Monoclinic Ti2AlInN from first principles

This crystal was derived from Ti2In2N (R-3m) by making a 2 + 2 superlattice of In and Al (11-20) planes (on the ordered crystal's own axes).

r2SCAN: meta-GGA DFT (VASP), gave the structure
PBEsol: plane-wave DFT (VASP), relaxed for itself
PET-OMat-S: machine-learned potential, relaxed for itself

Computing times, on virtual CPUs of a shared AMD EPYC server
Method | k-points | One run
r2SCAN (VASP) | 6×5×4 | not given
PBEsol (VASP) | 6×5×4 | not given
mBEEF (VASP) | 6×5×4 | not given
PET-OMat-S | n/a | under 1 s on 1 CPU
PBEsol+DMFT (w2dynamics) | 8×6×4 | 8.9 min on 16 CPUs
One run is the wall time to compute the 20-atom cell from scratch, at fixed geometry with those k-points, plus any analysis of its bands, orbitals and charges, which differs between methods. DMFT's k-points and times are for primitive cells, which can have fewer atoms, and one run covers its bands and all the iterations of its loop.

The density of states is a broadened average over interpolated bands, and can be 20% or more from the value at the Fermi level itself. The k-mesh alone can make changes of about 3% in the density of states, so its trend here is hardly resolved.

Property | Method and value
Formation energy (eV/atom) | r2SCAN gives −0.941, PBEsol gives −0.946, PET-OMat-S gives −0.863
Volume per atom (Å³) | r2SCAN gives 15.43, PBEsol gives 15.11, PET-OMat-S gives 15.60
Bulk modulus (GPa) | PET-OMat-S gives 104
Density of states within 0.4 eV of E_F (states/eV per atom) | r2SCAN gives 0.48, PBEsol gives 0.52

It has no band gap in r2SCAN, and the states at the Fermi level are mainly Ti d. Dynamical mean-field theory (PBEsol+DMFT in w2dynamics; U = 4.6 eV and J = 0.57 eV on Ti d; a static U of 6 eV on N p) describes the paramagnet at 600 K. Such results depend on U and J, and some true Mott insulators stay metals. The paramagnet is a Fermi liquid. It has a mass enhancement of 1.2 and no large unscreened d moment.

At 0 K, PET-OMat-S finds no imaginary vibration in a supercell of 80 atoms.

The crystal is monoclinic (P2/c). Its primitive cell in fractional coordinates:
a, b, c = 5.27, 6.102, 9.759 Å; α, β, γ = 90°, 100.57°, 90°
N 0 0.9997 0
N 0 0.5 0
N 0.5 0.2503 0
N 0.5 0.75 0
Ti 0.704 0.0038 0.1207
Ti 0.7101 0.4967 0.1173
Ti 0.204 0.2462 0.1207
Ti 0.2101 0.7533 0.1173
Ti 0.296 0.0038 0.8793
Ti 0.2899 0.4967 0.8827
Ti 0.796 0.2462 0.8793
Ti 0.7899 0.7533 0.8827
Al 0.5441 0.0077 0.6413
Al 0.0441 0.2423 0.6413
Al 0.4559 0.0077 0.3587
Al 0.9559 0.2423 0.3587
In 0.5459 0.4927 0.6434
In 0.0459 0.7573 0.6434
In 0.4541 0.4927 0.3566
In 0.9541 0.7573 0.3566